Relaxed structures: Mo2Pt3

In Mo2Pt3 at 12 GPa, every Mo atom was replaced by Nb, Ta or W. Each began in the structure of Mo2Pt3, and the atoms and the lattice relaxed at 12 GPa within its symmetry.

Mo2Pt3 (P3m1), at 12 GPa, relaxed in r2SCAN (VASP):
{"group": "P3m1", "cell": {"a": 2.752, "c": 22.573}, "sites": [["Mo", "1b", "1/3", "2/3", 0.0512], ["Mo", "1b", "1/3", "2/3", 0.2492], ["Mo", "1b", "1/3", "2/3", 0.6474], ["Mo", "1c", "2/3", "1/3", 0.7533], ["Pt", "1b", "1/3", "2/3", 0.4481], ["Pt", "1b", "1/3", "2/3", 0.8497], ["Pt", "1c", "2/3", "1/3", 0.15], ["Pt", "1c", "2/3", "1/3", 0.3444], ["Pt", "1c", "2/3", "1/3", 0.5521], ["Pt", "1c", "2/3", "1/3", 0.9547]]}

Nb2Pt3 (P3m1), at 12 GPa, relaxed in r2SCAN (VASP):
{"group": "P3m1", "cell": {"a": 2.799, "c": 22.927}, "sites": [["Nb", "1b", "1/3", "2/3", 0.0505], ["Nb", "1b", "1/3", "2/3", 0.2512], ["Nb", "1b", "1/3", "2/3", 0.6438], ["Nb", "1c", "2/3", "1/3", 0.7555], ["Pt", "1b", "1/3", "2/3", 0.4472], ["Pt", "1b", "1/3", "2/3", 0.8515], ["Pt", "1c", "2/3", "1/3", 0.151], ["Pt", "1c", "2/3", "1/3", 0.3457], ["Pt", "1c", "2/3", "1/3", 0.5488], ["Pt", "1c", "2/3", "1/3", 0.9549]]}

Nb2Pt3 (P3m1), at 12 GPa, relaxed in PBEsol (VASP):
{"group": "P3m1", "cell": {"a": 2.778, "c": 22.777}, "sites": [["Nb", "1b", "1/3", "2/3", 0.0506], ["Nb", "1b", "1/3", "2/3", 0.2512], ["Nb", "1b", "1/3", "2/3", 0.6438], ["Nb", "1c", "2/3", "1/3", 0.7555], ["Pt", "1b", "1/3", "2/3", 0.4473], ["Pt", "1b", "1/3", "2/3", 0.8516], ["Pt", "1c", "2/3", "1/3", 0.151], ["Pt", "1c", "2/3", "1/3", 0.3461], ["Pt", "1c", "2/3", "1/3", 0.5485], ["Pt", "1c", "2/3", "1/3", 0.9546]]}

Ta2Pt3 (P3m1), at 12 GPa, relaxed in r2SCAN (VASP):
{"group": "P3m1", "cell": {"a": 2.811, "c": 22.85}, "sites": [["Pt", "1b", "1/3", "2/3", 0.4475], ["Pt", "1b", "1/3", "2/3", 0.851], ["Pt", "1c", "2/3", "1/3", 0.1508], ["Pt", "1c", "2/3", "1/3", 0.3457], ["Pt", "1c", "2/3", "1/3", 0.5494], ["Pt", "1c", "2/3", "1/3", 0.9547], ["Ta", "1b", "1/3", "2/3", 0.0505], ["Ta", "1b", "1/3", "2/3", 0.2511], ["Ta", "1b", "1/3", "2/3", 0.6442], ["Ta", "1c", "2/3", "1/3", 0.7551]]}

Ta2Pt3 (P3m1), at 12 GPa, relaxed in PBEsol (VASP):
{"group": "P3m1", "cell": {"a": 2.792, "c": 22.712}, "sites": [["Pt", "1b", "1/3", "2/3", 0.4476], ["Pt", "1b", "1/3", "2/3", 0.8512], ["Pt", "1c", "2/3", "1/3", 0.1509], ["Pt", "1c", "2/3", "1/3", 0.3462], ["Pt", "1c", "2/3", "1/3", 0.5489], ["Pt", "1c", "2/3", "1/3", 0.9544], ["Ta", "1b", "1/3", "2/3", 0.0505], ["Ta", "1b", "1/3", "2/3", 0.2512], ["Ta", "1b", "1/3", "2/3", 0.6441], ["Ta", "1c", "2/3", "1/3", 0.755]]}

W2Pt3 (P3m1), at 12 GPa, relaxed in r2SCAN (VASP):
{"group": "P3m1", "cell": {"a": 2.767, "c": 22.564}, "sites": [["Pt", "1b", "1/3", "2/3", 0.448], ["Pt", "1b", "1/3", "2/3", 0.8501], ["Pt", "1c", "2/3", "1/3", 0.15], ["Pt", "1c", "2/3", "1/3", 0.3446], ["Pt", "1c", "2/3", "1/3", 0.5516], ["Pt", "1c", "2/3", "1/3", 0.9548], ["W", "1b", "1/3", "2/3", 0.051], ["W", "1b", "1/3", "2/3", 0.2494], ["W", "1b", "1/3", "2/3", 0.6469], ["W", "1c", "2/3", "1/3", 0.7536]]}

W2Pt3 (P3m1), at 12 GPa, relaxed in PBEsol (VASP):
{"group": "P3m1", "cell": {"a": 2.754, "c": 22.403}, "sites": [["Pt", "1b", "1/3", "2/3", 0.4481], ["Pt", "1b", "1/3", "2/3", 0.8501], ["Pt", "1c", "2/3", "1/3", 0.1501], ["Pt", "1c", "2/3", "1/3", 0.3451], ["Pt", "1c", "2/3", "1/3", 0.5512], ["Pt", "1c", "2/3", "1/3", 0.9545], ["W", "1b", "1/3", "2/3", 0.0509], ["W", "1b", "1/3", "2/3", 0.2496], ["W", "1b", "1/3", "2/3", 0.6468], ["W", "1c", "2/3", "1/3", 0.7535]]}
